Relaxed structures: Cs2SrMnBr6

In Cs2SrMnBr6, a fraction x of the Br atoms was replaced by I. Every composition used one cell of 10 atoms with 6 of these sites, and the atoms and the lattice relaxed.

Cs2SrMnBr6 (Fm-3m), spin-polarized, relaxed in HSEsol:
{"group": "Fm-3m", "cell": {"a": 11.206}, "sites": [["Br", "24e", 0, 0, 0.2634], ["Cs", "8c", 0.25, 0.25, 0.25], ["Mn", "4b", 0, 0, 0.5], ["Sr", "4a", 0, 0, 0]]}

Cs2SrMnI2Br4 (I4/mmm), spin-polarized, relaxed in PBEsol:
{"group": "I4/mmm", "cell": {"a": 7.893, "c": 12.088}, "sites": [["Br", "8h", 0.2349, 0.2349, 0.5], ["Cs", "4d", 0, 0.5, 0.25], ["I", "4e", 0, 0, 0.2628], ["Mn", "2b", 0, 0, 0.5], ["Sr", "2a", 0, 0, 0]]}

Cs2SrMnI2Br4 (I4/mmm), spin-polarized, relaxed in r2SCAN:
{"group": "I4/mmm", "cell": {"a": 8.015, "c": 12.301}, "sites": [["Br", "8h", 0.2355, 0.2355, 0.5], ["Cs", "4d", 0, 0.5, 0.25], ["I", "4e", 0, 0, 0.2617], ["Mn", "2b", 0, 0, 0.5], ["Sr", "2a", 0, 0, 0]]}

Cs2SrMnI2Br4 (I4/mmm), spin-polarized, relaxed in r2SCAN+rVV10:
{"group": "I4/mmm", "cell": {"a": 7.947, "c": 12.156}, "sites": [["Br", "8h", 0.2359, 0.2359, 0.5], ["Cs", "4d", 0, 0.5, 0.25], ["I", "4e", 0, 0, 0.2618], ["Mn", "2b", 0, 0, 0.5], ["Sr", "2a", 0, 0, 0]]}

Cs2SrMnI2Br4 (I4/mmm), spin-polarized, relaxed in HSEsol:
{"group": "I4/mmm", "cell": {"a": 7.921, "c": 12.156}, "sites": [["Br", "8h", 0.2358, 0.2358, 0.5], ["Cs", "4d", 0, 0.5, 0.25], ["I", "4e", 0, 0, 0.2616], ["Mn", "2b", 0, 0, 0.5], ["Sr", "2a", 0, 0, 0]]}

Cs2SrMnI4Br2 (I4/mmm), spin-polarized, unstable to distortion according to a learned potential, relaxed in PBEsol:
{"group": "I4/mmm", "cell": {"a": 8.556, "c": 11.042}, "sites": [["Br", "4e", 0, 0, 0.2666], ["Cs", "4d", 0, 0.5, 0.25], ["I", "8h", 0.2371, 0.2371, 0.5], ["Mn", "2b", 0, 0, 0.5], ["Sr", "2a", 0, 0, 0]]}

Cs2SrMnI4Br2 (I4/mmm), spin-polarized, unstable to distortion according to a learned potential, relaxed in r2SCAN:
{"group": "I4/mmm", "cell": {"a": 8.719, "c": 11.206}, "sites": [["Br", "4e", 0, 0, 0.2662], ["Cs", "4d", 0, 0.5, 0.25], ["I", "8h", 0.2382, 0.2382, 0.5], ["Mn", "2b", 0, 0, 0.5], ["Sr", "2a", 0, 0, 0]]}

Cs2SrMnI4Br2 (I4/mmm), spin-polarized, unstable to distortion according to a learned potential, relaxed in r2SCAN+rVV10:
{"group": "I4/mmm", "cell": {"a": 8.621, "c": 11.116}, "sites": [["Br", "4e", 0, 0, 0.2656], ["Cs", "4d", 0, 0.5, 0.25], ["I", "8h", 0.2381, 0.2381, 0.5], ["Mn", "2b", 0, 0, 0.5], ["Sr", "2a", 0, 0, 0]]}

Cs2SrMnI4Br2 (I4/mmm), spin-polarized, unstable to distortion according to a learned potential, relaxed in HSEsol:
{"group": "I4/mmm", "cell": {"a": 8.6, "c": 11.087}, "sites": [["Br", "4e", 0, 0, 0.2656], ["Cs", "4d", 0, 0.5, 0.25], ["I", "8h", 0.2381, 0.2381, 0.5], ["Mn", "2b", 0, 0, 0.5], ["Sr", "2a", 0, 0, 0]]}

Cs2SrMnI5Br (I4mm), spin-polarized, unstable to distortion according to a learned potential, relaxed in PBEsol:
{"group": "I4mm", "cell": {"a": 8.517, "c": 11.522}, "sites": [["Br", "2a", 0, 0, 0.2681], ["Cs", "4b", 0, 0.5, 0.2522], ["I", "2a", 0, 0, 0.7373], ["I", "8c", 0.2369, 0.2369, 0.4956], ["Mn", "2a", 0, 0, 0.4946], ["Sr", "2a", 0, 0, 0.013]]}

Cs2SrMnI5Br (I4mm), spin-polarized, unstable to distortion according to a learned potential, relaxed in r2SCAN:
{"group": "I4mm", "cell": {"a": 8.678, "c": 11.717}, "sites": [["Br", "2a", 0, 0, 0.2673], ["Cs", "4b", 0, 0.5, 0.2513], ["I", "2a", 0, 0, 0.7379], ["I", "8c", 0.2378, 0.2378, 0.4964], ["Mn", "2a", 0, 0, 0.494], ["Sr", "2a", 0, 0, 0.0126]]}

Cs2SrMnI5Br (I4mm), spin-polarized, unstable to distortion according to a learned potential, relaxed in r2SCAN+rVV10:
{"group": "I4mm", "cell": {"a": 8.583, "c": 11.612}, "sites": [["Br", "2a", 0, 0, 0.2672], ["Cs", "4b", 0, 0.5, 0.2506], ["I", "2a", 0, 0, 0.7387], ["I", "8c", 0.2378, 0.2378, 0.4963], ["Mn", "2a", 0, 0, 0.4946], ["Sr", "2a", 0, 0, 0.0132]]}

Cs2SrMnI5Br (I4mm), spin-polarized, unstable to distortion according to a learned potential, relaxed in HSEsol:
{"group": "I4mm", "cell": {"a": 8.562, "c": 11.578}, "sites": [["Br", "2a", 0, 0, 0.2667], ["Cs", "4b", 0, 0.5, 0.2526], ["I", "2a", 0, 0, 0.7381], ["I", "8c", 0.2379, 0.2379, 0.4959], ["Mn", "2a", 0, 0, 0.4938], ["Sr", "2a", 0, 0, 0.0125]]}

Cs2SrMnI6 (Fm-3m), spin-polarized, unstable to distortion according to a learned potential, relaxed in PBEsol:
{"group": "Fm-3m", "cell": {"a": 12.005}, "sites": [["Cs", "8c", 0.25, 0.25, 0.25], ["I", "24e", 0, 0, 0.2638], ["Mn", "4b", 0, 0, 0.5], ["Sr", "4a", 0, 0, 0]]}

Cs2SrMnI6 (Fm-3m), spin-polarized, unstable to distortion according to a learned potential, relaxed in r2SCAN:
{"group": "Fm-3m", "cell": {"a": 12.231}, "sites": [["Cs", "8c", 0.25, 0.25, 0.25], ["I", "24e", 0, 0, 0.2629], ["Mn", "4b", 0, 0, 0.5], ["Sr", "4a", 0, 0, 0]]}

Cs2SrMnI6 (Fm-3m), spin-polarized, unstable to distortion according to a learned potential, relaxed in r2SCAN+rVV10:
{"group": "Fm-3m", "cell": {"a": 12.103}, "sites": [["Cs", "8c", 0.25, 0.25, 0.25], ["I", "24e", 0, 0, 0.2628], ["Mn", "4b", 0, 0, 0.5], ["Sr", "4a", 0, 0, 0]]}

Cs2SrMnI6 (Fm-3m), spin-polarized, unstable to distortion according to a learned potential, relaxed in HSEsol:
{"group": "Fm-3m", "cell": {"a": 12.069}, "sites": [["Cs", "8c", 0.25, 0.25, 0.25], ["I", "24e", 0, 0, 0.2628], ["Mn", "4b", 0, 0, 0.5], ["Sr", "4a", 0, 0, 0]]}
